Relaxed structures: Hg3Zn3SeTe5

One point defect at a time was put into Hg3Zn3SeTe5: Te vacancy (site 4 of 5); H interstitial. The perfect cell has 36 atoms. Its lattice was held, and the atoms relaxed.

Hg3Zn3SeTe5 (P3m1), relaxed in PBEsol (GPAW):
{"group": "P3m1", "cell": {"a": 4.378, "c": 21.764}, "sites": [["Hg", "1a", 0, 0, 0.1622], ["Hg", "1a", 0, 0, 0.5012], ["Hg", "1a", 0, 0, 0.8238], ["Se", "1a", 0, 0, 0.7024], ["Te", "1a", 0, 0, 0.0344], ["Te", "1a", 0, 0, 0.3731], ["Te", "1b", "1/3", "2/3", 0.2151], ["Te", "1b", "1/3", "2/3", 0.5538], ["Te", "1b", "1/3", "2/3", 0.8764], ["Zn", "1b", "1/3", "2/3", 0.3357], ["Zn", "1b", "1/3", "2/3", 0.6749], ["Zn", "1b", "1/3", "2/3", 0.9969]]}

A neutral Te vacancy (site 4 of 5) in Hg3Zn3SeTe5 (P3m1), 36-atom cell, relaxed in PBEsol (GPAW):
{"group": "P31m", "cell": {"a": 7.582, "c": 21.764}, "sites": [["Hg", "3c", 0, 0.2342, 0.8289], ["Hg", "3c", 0, 0.334, 0.5021], ["Hg", "3c", 0, 0.3397, 0.1745], ["Se", "3c", 0, 0.335, 0.2974], ["Te", "1a", 0, 0, 0.1266], ["Te", "1a", 0, 0, 0.4489], ["Te", "2b", "1/3", "2/3", 0.1185], ["Te", "2b", "1/3", "2/3", 0.4488], ["Te", "2b", "1/3", "2/3", 0.7962], ["Te", "3c", 0, 0.3247, 0.9605], ["Te", "3c", 0, 0.3397, 0.632], ["Zn", "1a", 0, 0, 0.0063], ["Zn", "1a", 0, 0, 0.3258], ["Zn", "1a", 0, 0, 0.6461], ["Zn", "2b", "1/3", "2/3", 0.3264], ["Zn", "2b", "1/3", "2/3", 0.6775], ["Zn", "2b", "1/3", "2/3", 0.9949]]}

A neutral H interstitial in Hg3Zn3SeTe5 (P3m1), 36-atom cell, relaxed in PBEsol (GPAW):
37
Lattice="0 7.5824 0 -6.5665 -3.7912 0 0 0 21.7643" pbc="T T T"
Zn -4.378 -2.489 0.061
Te -6.56 1.234 2.617
Te -2.195 1.234 2.617
Te -4.378 4.979 2.701
Hg -4.378 -0.066 3.707
Hg -2.14 3.739 3.777
Hg -0.049 7.53 3.777
Se -4.378 0.52 6.365
Se -2.084 3.657 6.419
Se -0.105 7.448 6.419
H -4.378 -0.822 7.047
Zn -2.018 1.284 7.151
Zn -0.171 5.075 7.151
Zn -4.378 3.748 7.439
Te -4.378 -2.328 9.567
Te -6.563 1.423 9.739
Te -2.193 1.423 9.739
Hg -6.508 -3.577 10.842
Hg -2.248 4.005 10.842
Hg -4.378 0.178 10.915
Te -6.561 -3.71 13.623
Te -2.195 3.872 13.623
Te -4.378 0.071 13.676
Zn -2.177 1.345 14.443
Zn -0.012 5.136 14.443
Zn -4.378 -2.472 14.458
Te -4.378 -2.468 17.07
Te -2.183 1.333 17.066
Te -0.006 5.124 17.066
Hg -6.565 -3.724 18.21
Hg -4.378 0.065 18.185
Hg -2.19 3.858 18.21
Te -6.556 -3.759 20.989
Te -4.378 0.023 20.973
Te -2.199 3.823 20.989
Zn -2.188 1.287 21.76
Zn -0.001 5.078 21.76
